Relaxed structures: In2Al2N3P

One point defect at a time was put into In2Al2N3P: N vacancy (site 1 of 3); Al vacancy (next to 3 N and 1 P). The perfect cell has 32 atoms. Its lattice was held, and the atoms relaxed.

A neutral N vacancy (site 1 of 3) in In2Al2N3P (Pm), 32-atom cell, relaxed in r2SCAN:
31
Lattice="-5.7759 0 5.9771 5.8435 0 6.0407 5.8097 6.8879 0.0318" pbc="T T T"
N 2.322 1.633 1.01
P -0.869 0.2 2.138
Al 2.663 3.057 2.36
N 2.407 0.03 3.862
In -0.004 3.415 4.079
N -3.575 0.152 4.199
N 2.235 3.292 4.23
In 5.941 3.589 4.373
In 5.941 6.742 4.373
N -0.899 1.714 4.992
N 4.91 1.73 5.024
Al 2.884 5.166 5.035
N 4.694 5.166 4.958
Al -2.8 1.741 5.056
Al 3.009 1.703 5.088
In 0.198 1.543 6.806
In 6.007 1.901 6.838
In -0.062 5.166 6.856
N 2.146 5.166 6.933
N 2.355 1.811 7.019
In 7.584 5.166 6.986
P 5.048 4.052 7.824
P 5.048 6.28 7.824
Al 2.642 3.522 7.909
Al 2.642 6.81 7.909
P -0.835 3.244 8.147
Al 2.697 0.387 8.369
N 2.441 3.414 9.871
In 0.03 0.029 10.087
Al 3.04 5.166 10.585
N 4.895 5.166 10.99

A neutral N vacancy (site 1 of 3) in In2Al2N3P (Pm), 32-atom cell, relaxed in PBEsol:
31
Lattice="-5.7659 0 5.9713 5.8421 0 6.0432 5.804 6.8515 0.036" pbc="T T T"
N 2.321 1.637 1.002
P -0.867 0.189 2.168
Al 2.65 3.05 2.36
N 2.414 0.041 3.867
In 0.007 3.396 4.057
N -3.567 0.135 4.199
N 2.237 3.291 4.235
In 5.953 3.571 4.4
In 5.953 6.706 4.4
Al -2.796 1.742 5.045
N -0.89 1.71 4.987
N 4.914 1.715 5.023
Al 2.876 5.139 5.033
N 4.703 5.139 5.011
Al 3.008 1.684 5.081
In 0.201 1.558 6.804
In 6.005 1.868 6.84
In -0.06 5.139 6.851
N 2.145 5.139 6.934
N 2.359 1.789 7.01
In 7.537 5.139 6.96
P 5.047 4.024 7.808
P 5.047 6.253 7.808
Al 2.637 3.497 7.906
Al 2.637 6.78 7.906
P -0.829 3.236 8.175
Al 2.688 0.376 8.367
N 2.452 3.385 9.874
In 0.045 0.03 10.064
Al 3.064 5.139 10.567
N 4.912 5.139 10.986

A neutral Al vacancy (next to 3 N and 1 P) in In2Al2N3P (Pm), 32-atom cell, relaxed in r2SCAN:
31
Lattice="-5.7759 0 5.9771 5.8435 0 6.0407 5.8097 6.8879 0.0318" pbc="T T T"
N 2.281 1.669 1.102
P -1.616 0 2.008
Al 2.647 3.379 1.99
In 0.001 0 4.001
N 2.318 0 4.025
N 2.398 3.506 3.99
In 0.202 3.459 4.22
In 6.011 3.429 4.251
N -3.447 0 4.59
Al 3.067 1.823 4.949
N -0.839 1.725 5.007
N 4.997 1.695 5.007
Al 8.876 5.065 4.98
N 4.971 5.163 5.039
Al -2.773 1.69 5.108
Al 3.037 5.198 5.14
In 0.42 1.682 6.749
N 2.412 2.178 6.683
N 8.222 4.71 6.715
In 6.23 5.206 6.781
In 5.948 1.547 6.923
In 0.138 5.341 6.892
N 2.315 5.219 7.11
Al -3.133 0 8.047
P -0.774 0 8.041
P -0.806 3.403 8.033
Al 2.68 3.509 7.999
P 5.004 3.485 8.065
N 2.432 3.382 9.999
In 0.343 0 10.178
N 5.03 5.193 11.016

A neutral Al vacancy (next to 3 N and 1 P) in In2Al2N3P (Pm), 32-atom cell, relaxed in PBEsol:
31
Lattice="-5.7659 0 5.9713 5.8421 0 6.0432 5.804 6.8515 0.036" pbc="T T T"
N 2.211 1.668 1.075
P -1.675 0 2.02
Al 2.631 3.353 1.976
In 0.005 0 3.933
N 2.337 0 4.011
N 2.415 3.489 3.978
In 0.226 3.452 4.226
In 6.03 3.4 4.262
N -3.397 0 4.536
Al 3.095 1.806 4.923
N -0.817 1.715 4.982
Al 8.899 5.045 4.959
N 4.987 5.136 5.018
Al -2.772 1.701 5.09
N 5.018 1.69 5.066
Al 3.032 5.151 5.126
In 0.51 1.576 6.665
N 2.475 2.143 6.677
N 8.279 4.709 6.713
In 6.314 5.276 6.701
In 5.831 1.645 7.043
In 0.027 5.207 7.007
N 2.249 5.184 7.082
Al -3.192 0 7.998
Al 2.669 3.499 7.983
P -0.793 0 8.1
P -0.809 3.095 8.065
P 4.995 3.757 8.101
N 2.453 3.362 9.985
In 0.366 0 10.266
N 5.057 5.161 11.074
